Relaxed structures: TiCoSb

Hydrostatic pressure was applied to TiCoSb. The atoms and the lattice relaxed at each pressure.

TiCoSb (F-43m), relaxed in AM05 (SIESTA):
{"group": "F-43m", "cell": {"a": 5.816}, "sites": [["Co", "4c", 0.25, 0.25, 0.25], ["Sb", "4b", 0, 0, 0.5], ["Ti", "4a", 0, 0, 0]]}

TiCoSb (F-43m), at 2 GPa, relaxed in PBEsol (VASP):
{"group": "F-43m", "cell": {"a": 5.794}, "sites": [["Co", "4c", 0.25, 0.25, 0.25], ["Sb", "4b", 0, 0, 0.5], ["Ti", "4a", 0, 0, 0]]}

TiCoSb (F-43m), at 2 GPa, relaxed in LDA (ABINIT):
{"group": "F-43m", "cell": {"a": 5.745}, "sites": [["Co", "4c", 0.25, 0.25, 0.25], ["Sb", "4b", 0, 0, 0.5], ["Ti", "4a", 0, 0, 0]]}

TiCoSb (F-43m), at 2 GPa, relaxed in AM05 (SIESTA):
{"group": "F-43m", "cell": {"a": 5.791}, "sites": [["Co", "4c", 0.25, 0.25, 0.25], ["Sb", "4b", 0, 0, 0.5], ["Ti", "4a", 0, 0, 0]]}

TiCoSb (F-43m), at 4 GPa, relaxed in PBEsol (VASP):
{"group": "F-43m", "cell": {"a": 5.771}, "sites": [["Co", "4c", 0.25, 0.25, 0.25], ["Sb", "4b", 0, 0, 0.5], ["Ti", "4a", 0, 0, 0]]}

TiCoSb (F-43m), at 4 GPa, relaxed in LDA (ABINIT):
{"group": "F-43m", "cell": {"a": 5.724}, "sites": [["Co", "4c", 0.25, 0.25, 0.25], ["Sb", "4b", 0, 0, 0.5], ["Ti", "4a", 0, 0, 0]]}

TiCoSb (F-43m), at 4 GPa, relaxed in AM05 (SIESTA):
{"group": "F-43m", "cell": {"a": 5.769}, "sites": [["Co", "4c", 0.25, 0.25, 0.25], ["Sb", "4b", 0, 0, 0.5], ["Ti", "4a", 0, 0, 0]]}

TiCoSb (F-43m), at 8 GPa, relaxed in PBEsol (VASP):
{"group": "F-43m", "cell": {"a": 5.729}, "sites": [["Co", "4c", 0.25, 0.25, 0.25], ["Sb", "4b", 0, 0, 0.5], ["Ti", "4a", 0, 0, 0]]}

TiCoSb (F-43m), at 8 GPa, relaxed in LDA (ABINIT):
{"group": "F-43m", "cell": {"a": 5.685}, "sites": [["Co", "4c", 0.25, 0.25, 0.25], ["Sb", "4b", 0, 0, 0.5], ["Ti", "4a", 0, 0, 0]]}

TiCoSb (F-43m), at 8 GPa, relaxed in r2SCAN (VASP):
{"group": "F-43m", "cell": {"a": 5.764}, "sites": [["Co", "4c", 0.25, 0.25, 0.25], ["Sb", "4b", 0, 0, 0.5], ["Ti", "4a", 0, 0, 0]]}

TiCoSb (F-43m), at 8 GPa, relaxed in AM05 (SIESTA):
{"group": "F-43m", "cell": {"a": 5.729}, "sites": [["Co", "4c", 0.25, 0.25, 0.25], ["Sb", "4b", 0, 0, 0.5], ["Ti", "4a", 0, 0, 0]]}
